Orthorhombic Ni2AgSn from first principles

This crystal was derived from Ni2AuSn (Cmcm) by replacing Au by Ag.

The geometry is from r2SCAN (our DFT code, 500 eV cutoff) under symmetry constraints. Values from PBEsol (our DFT code) follow a separate relaxation.

Computing times, on virtual CPUs of a shared AMD EPYC server
Method | k-points | One run
r2SCAN (our DFT code) | 8×8×9 | 1.7 min on 1 CPU
PBEsol (our DFT code) | 8×8×9 | 72 s on 1 CPU
r2SCAN-L (VASP) | 8×8×9 | not given
rSCAN (VASP) | 8×8×9 | not given
HISS (our DFT code) | 7×7×7 | 54 s on 8 CPUs
HSE06 (our DFT code) | 7×7×7 | 48 s on 8 CPUs
One run is the wall time to compute the 8-atom cell from scratch, at fixed geometry with those k-points, plus any analysis of its bands, orbitals and charges, which differs between methods.

The properties listed below are for a state with no moment on Ni. The resistivity is only the part that phonons cause in a perfect, ordered crystal, by the Boltzmann equation with harmonic phonons and no thermal expansion. In tests, half of 74 compounds measured 1.1 to 2 times r2SCAN's value, or 1.2 to 2.1 times PBEsol's, in part from their defects. A quarter measured more, carbides often several times as much, and a few about a third less than was computed. The mean over directions is the inverse of the mean conductivity, and is near a polycrystal's value.

Formation energy (eV/atom): r2SCAN gives 0.018, PBEsol gives −0.079
Volume per atom (Å³): r2SCAN gives 14.46, PBEsol gives 14.21
Resistivity from phonons at 300 K (mean over directions), in μΩ cm: r2SCAN gives 12.3, PBEsol gives 12.1
Bulk modulus (GPa): PBEsol gives 152

It has no band gap in r2SCAN, and the states at the Fermi level are mainly Ni d. It has none in HISS or HSE06 either.

At 0 K, r2SCAN finds no imaginary vibration in a supercell of 96 atoms.

The crystal is orthorhombic, Cmcm (No. 63), with a = 6.207 Å, b = 8.683 Å, c = 4.293 Å. Its sites are Ni 8g (0.281, 0.390, 1/4); Sn 4c (0, 0.156, 1/4); Ag 4c (0, 0.615, 1/4).